Crystal record: Ga3Al2N2P3 (Cm)

Ga3Al2N2P3 was built from Ga3Al2N2As3 (Cm; itself made from GaAs by substitution) by replacing As by P.

VASP relaxed the cell in r2SCAN, with PBE PAW potentials (N, Al, P, Ga_d), a 520 eV cutoff, Gaussian smearing of 0.1 eV. That geometry also served for the hybrid HSE06 (VASP). A copy was also relaxed with PBEsol (VASP).

Computing times, on virtual CPUs of a shared Intel Xeon server
Method | k-points | One run
r2SCAN (VASP) | 8×6×8 | 4.1 min on 4 CPUs
PBEsol (VASP) | 8×6×8 | 3.5 min on 2 CPUs
r2SCAN+rVV10 (VASP) | 8×6×8 | 3.5 min on 6 CPUs
TASK (VASP) | 8×6×8 | 3.1 min on 4 CPUs
PBEsol0 (VASP) | 5×4×5 | 23 min on 16 CPUs
HSE06 (VASP) | 8×6×8 | 76 min on 16 CPUs
One run is the wall time to compute the 10-atom cell from scratch, at fixed geometry with those k-points, plus any analysis of its bands, orbitals and charges, which differs between methods. HSE06 (VASP) takes its exact exchange from every second k-point along each axis.

The formation energy's elemental references include orthorhombic P.

The crystal is monoclinic (Cm). Its primitive cell in fractional coordinates:
a, b, c = 3.565, 5.018, 9.495 Å; α, β, γ = 74.5°, 100.82°, 90°
N 0.7053 0.0473 0.4106
N 0.8935 0.8464 0.787
Al 0.3995 0.6606 0.799
Al 0.6181 0.3444 0.2362
Ga 0.9837 0.9896 0.9673
Ga 0.7995 0.1627 0.5991
Ga 0.1999 0.8403 0.3997
P 0.0998 0.6489 0.1995
P 0.4991 0.2583 0.9983
P 0.3016 0.4516 0.6032

At 0 K, the machine-learned potential SevenNet-0 finds no imaginary vibration in a supercell of 80 atoms.

Property | Method and value
Band gap (eV) | r2SCAN gives 0.45, HSE06 gives 0.92, PBEsol gives 0.00
Formation energy (eV/atom) | r2SCAN gives −0.600, PBEsol gives −0.498
Volume per atom (Å³) | r2SCAN gives 16.06, PBEsol gives 15.97
Harmonic-mean electron mass (m_e) | r2SCAN gives 0.185
Harmonic-mean hole mass (m_e) | r2SCAN gives 0.42

In r2SCAN the gap is nearly direct; the valence edge is mainly P p. The hybrid PBEsol0 in the program VASP disagrees on the band gap, giving 1.48 eV.